Relaxed structures: C7H10O5

Hydrostatic pressure was applied to C7H10O5. The atoms and the lattice relaxed at each pressure.

C7H10O5 (P1), relaxed in r2SCAN+D3(BJ) (doubtful):
22
Lattice="5.0467 0.0056 -0.0367 -1.2097 5.2092 0.1424 -1.7056 -1.4419 6.9973" pbc="T T T"
O 1.293 0.699 0.386
C 0.632 0.804 1.538
H 1.439 3.325 1.564
O -0.54 0.512 1.662
H 2.511 0.951 2.509
C 1.51 1.365 2.621
C 1.552 2.905 2.563
H 2.488 3.268 2.994
O 0.431 3.34 3.338
C 0.956 1.119 4.012
H 0.302 0.247 4.063
C 0.257 2.431 4.414
H -0.814 2.315 4.58
O 2.054 0.963 4.931
H 2.76 -0.544 5.033
O 1.994 3.825 5.448
C 0.98 2.865 5.725
C 1.654 1.587 6.163
H 0.29 3.254 6.476
H -1.037 -1.024 6.64
H 0.97 0.932 6.708
H 2.548 1.758 6.763

C7H10O5 (P1), relaxed in rVV10:
22
Lattice="4.9427 0.0028 -0.0136 -1.1869 5.2848 0.1687 -1.6377 -1.419 6.9844" pbc="T T T"
O 1.317 0.734 0.377
C 0.637 0.816 1.541
H 1.306 3.391 1.55
O -0.531 0.46 1.66
H 2.513 1.054 2.524
C 1.488 1.432 2.629
C 1.475 2.983 2.555
H 2.417 3.392 2.95
O 0.351 3.397 3.374
C 0.942 1.164 4.032
H 0.291 0.281 4.073
C 0.235 2.472 4.468
H -0.835 2.338 4.668
H 2.737 -0.535 5.035
O 2.063 0.989 4.953
O 2.01 3.898 5.458
C 0.995 2.918 5.765
C 1.692 1.642 6.204
H 0.318 3.314 6.536
H -0.94 -0.997 6.608
H 1.027 0.987 6.783
H 2.614 1.826 6.771

C7H10O5 (P1), at 1 GPa, relaxed in r2SCAN+D3(BJ):
22
Lattice="4.9292 0.0045 -0.0404 -1.1835 5.1676 0.2734 -1.6727 -1.252 6.7116" pbc="T T T"
O 1.318 0.636 0.36
H 1.281 3.375 1.449
C 0.615 0.822 1.475
O -0.566 0.557 1.57
H 2.472 1.067 2.455
C 1.455 1.444 2.549
C 1.44 2.983 2.453
H 2.375 3.39 2.843
O 0.329 3.404 3.247
C 0.908 1.206 3.942
H 0.26 0.331 4.002
C 0.209 2.516 4.346
H -0.852 2.392 4.554
H 2.737 -0.392 4.811
O 2.017 1.059 4.847
O 1.999 3.911 5.27
C 0.978 2.979 5.615
C 1.655 1.712 6.075
H -0.958 -0.911 6.311
H 0.324 3.409 6.375
H 2.566 1.898 6.642
H 0.991 1.071 6.652

C7H10O5 (P1), at 1 GPa, relaxed in rVV10:
22
Lattice="4.8669 0.002 -0.0132 -1.1697 5.2399 0.2794 -1.6138 -1.2536 6.7284" pbc="T T T"
O 1.34 0.674 0.354
C 0.623 0.836 1.484
H 1.177 3.429 1.451
O 4.31 0.517 1.568
H 2.481 1.15 2.469
C 1.387 3.047 2.457
C 1.445 1.498 2.562
H 2.328 3.489 2.814
O 0.276 3.451 3.296
H 0.259 0.352 4.016
C 0.907 1.236 3.967
C 0.206 2.543 4.407
H -0.855 2.406 4.644
H 2.737 -0.406 4.835
O 2.038 1.065 4.873
O 2.029 3.963 5.296
C 1.008 3.01 5.667
C 1.706 1.742 6.119
H -0.875 -0.9 6.314
H 0.366 3.442 6.446
H 1.059 1.098 6.726
H -2.224 1.932 6.67

C7H10O5 (P1), at 2 GPa, relaxed in r2SCAN+D3(BJ):
22
Lattice="4.852 0.0009 -0.0389 -1.1687 5.1403 0.3404 -1.6457 -1.1477 6.5309" pbc="T T T"
O 1.327 0.616 0.336
C 0.608 0.821 1.434
H 1.192 3.382 1.373
O 4.279 0.551 1.48
H 2.451 1.122 2.417
C 1.375 3.013 2.379
C 1.426 1.477 2.501
H 2.305 3.449 2.747
O 0.264 3.424 3.178
C 0.881 1.246 3.895
H 0.239 0.367 3.961
C 0.179 2.554 4.293
H -0.875 2.424 4.528
H 2.723 -0.306 4.667
O 1.995 1.109 4.795
O 1.995 3.957 5.137
C 0.974 3.044 5.532
C 1.655 1.79 6.013
H -0.907 -0.839 6.098
H 0.343 3.504 6.292
H 1.007 1.16 6.615
H -2.276 1.99 6.597

C7H10O5 (P1), at 2 GPa, relaxed in rVV10:
22
Lattice="4.8035 -0.0043 -0.0209 -1.1613 5.2058 0.3403 -1.6034 -1.1587 6.5843" pbc="T T T"
O 1.348 0.644 0.339
H 1.12 3.431 1.39
O 4.232 0.519 1.515
C 0.612 0.834 1.452
H 2.456 1.183 2.445
C 1.338 3.065 2.4
C 1.416 1.52 2.525
H 2.274 3.523 2.746
O 0.224 3.468 3.234
C 0.872 1.267 3.928
H 0.226 0.382 3.98
C 0.171 2.576 4.358
H -0.885 2.439 4.609
H 2.719 -0.328 4.715
O 2.003 1.103 4.834
O 2.015 3.996 5.19
C 0.99 3.062 5.597
H -0.845 -0.839 6.147
C 1.686 1.803 6.07
H 0.364 3.52 6.373
H -2.175 2.009 6.614
H 1.048 1.17 6.694

C7H10O5 (P1), at 3 GPa, relaxed in r2SCAN+D3(BJ):
22
Lattice="4.7924 -0.0047 -0.0406 -1.1598 5.1149 0.3868 -1.63 -1.0716 6.4095" pbc="T T T"
H 2.641 2.298 0.186
O 1.329 0.607 0.319
H 1.143 3.381 1.324
O 4.211 0.539 1.446
C 0.599 0.819 1.408
C 1.332 3.026 2.333
H 2.431 1.149 2.397
C 1.401 1.493 2.472
H 2.256 3.478 2.693
O 0.216 3.432 3.127
H 0.214 0.388 3.93
C 0.853 1.268 3.864
C 0.15 2.577 4.254
H -0.899 2.447 4.504
H 2.706 -0.245 4.562
O 1.966 1.137 4.764
O 1.983 3.985 5.043
C 0.961 3.087 5.471
H -0.879 -0.781 5.954
C 1.645 1.844 5.971
H 0.346 3.569 6.228
H -2.218 2.062 6.536

C7H10O5 (P1), at 3 GPa, relaxed in rVV10:
22
Lattice="4.7477 -0.0134 -0.0351 -1.1578 5.1743 0.3844 -1.6048 -1.0883 6.4934" pbc="T T T"
H 2.618 2.313 0.181
O 1.349 0.621 0.333
C 0.6 0.828 1.432
H 1.094 3.423 1.351
O 4.161 0.512 1.469
H 2.432 1.191 2.437
C 1.305 3.067 2.364
C 1.39 1.524 2.505
H 2.236 3.533 2.713
O 0.182 3.472 3.183
C 0.833 1.283 3.903
H 0.187 0.398 3.956
C 0.132 2.595 4.318
H 2.694 -0.269 4.63
H -0.922 2.461 4.574
O 1.957 1.126 4.816
O 1.986 4.015 5.114
C 0.955 3.097 5.544
H -0.834 -0.791 6.041
C 1.647 1.847 6.04
H 0.338 3.577 6.312
H -2.156 2.069 6.591

C7H10O5 (P1), at 4 GPa, relaxed in r2SCAN+D3(BJ) (doubtful):
22
Lattice="4.7428 -0.0091 -0.053 -1.1535 5.0867 0.4271 -1.631 -1.0148 6.3287" pbc="T T T"
O 1.328 0.597 0.309
H 2.616 2.288 0.25
H 1.119 3.373 1.291
O 4.152 0.528 1.41
C 0.59 0.813 1.391
C 1.303 3.027 2.302
H 2.412 1.157 2.388
C 1.381 1.497 2.454
H 2.221 3.488 2.664
O 0.178 3.43 3.083
C 0.824 1.28 3.843
H 0.188 0.398 3.909
C 0.117 2.589 4.22
H 2.682 -0.195 4.487
H -0.93 2.459 4.475
O 1.931 1.157 4.749
O 1.956 4.001 4.977
C 0.932 3.115 5.425
H -0.871 -0.738 5.859
C 1.615 1.883 5.944
H 0.323 3.616 6.174
H -2.199 2.113 6.516

C7H10O5 (P1), at 4 GPa, relaxed in rVV10:
22
Lattice="4.701 -0.0192 -0.0447 -1.1533 5.1488 0.4178 -1.6025 -1.0398 6.4178" pbc="T T T"
H 2.599 2.305 0.244
O 1.347 0.613 0.323
H 1.071 3.415 1.321
O 4.106 0.501 1.436
C 0.592 0.822 1.415
C 1.278 3.066 2.336
H 2.414 1.199 2.428
C 1.37 1.527 2.488
H 2.202 3.541 2.687
O 0.146 3.469 3.144
H 0.159 0.405 3.93
C 0.804 1.29 3.881
C 0.102 2.603 4.287
H -0.95 2.47 4.548
H 2.672 -0.23 4.557
O 1.921 1.135 4.8
O 1.963 4.024 5.05
C 0.931 3.118 5.5
H -0.825 -0.755 5.951
C 1.622 1.876 6.012
H 0.322 3.615 6.263
H -2.131 2.112 6.56
